Relaxed structures: Ga2TeSe

Biaxial strain was applied to Ga2TeSe in the (0001) plane. Positive strain is tensile. Indices refer to the conventional cell of the ordered crystal (P-6m2). The atoms and the rest of the lattice relaxed, so that the only stress is the imposed one.

Ga2TeSe (P-6m2), -2.4% biaxial strain in the (0001) plane, relaxed in PBE+D3(BJ):
{"group": "P-6m2", "cell": {"a": 3.843, "c": 16.476}, "sites": [["Ga", "2h", "1/3", "2/3", 0.4258], ["Ga", "2i", "2/3", "1/3", 0.0736], ["Se", "2g", 0, 0, 0.3562], ["Te", "2h", "1/3", "2/3", 0.1577]]}

Ga2TeSe (P-6m2), -1.2% biaxial strain in the (0001) plane, relaxed in PBE+D3(BJ):
{"group": "P-6m2", "cell": {"a": 3.89, "c": 16.349}, "sites": [["Ga", "2h", "1/3", "2/3", 0.4251], ["Ga", "2i", "2/3", "1/3", 0.0742], ["Se", "2g", 0, 0, 0.3564], ["Te", "2h", "1/3", "2/3", 0.1576]]}

Ga2TeSe (P-6m2), +1.2% biaxial strain in the (0001) plane, relaxed in PBE+D3(BJ):
{"group": "P-6m2", "cell": {"a": 3.985, "c": 16.039}, "sites": [["Ga", "2h", "1/3", "2/3", 0.4234], ["Ga", "2i", "2/3", "1/3", 0.0759], ["Se", "2g", 0, 0, 0.3565], ["Te", "2h", "1/3", "2/3", 0.1578]]}

Ga2TeSe (P-6m2), +2.4% biaxial strain in the (0001) plane, relaxed in PBE+D3(BJ):
{"group": "P-6m2", "cell": {"a": 4.032, "c": 15.894}, "sites": [["Ga", "2h", "1/3", "2/3", 0.4226], ["Ga", "2i", "2/3", "1/3", 0.0767], ["Se", "2g", 0, 0, 0.3566], ["Te", "2h", "1/3", "2/3", 0.1579]]}

Ga2TeSe (P-6m2), +2.4% biaxial strain in the (0001) plane, other dimensions held, relaxed in PBE+D3(BJ):
{"group": "P-6m2", "cell": {"a": 4.032, "c": 16.214}, "sites": [["Ga", "2h", "1/3", "2/3", 0.4239], ["Ga", "2i", "2/3", "1/3", 0.0754], ["Se", "2g", 0, 0, 0.3588], ["Te", "2h", "1/3", "2/3", 0.1555]]}
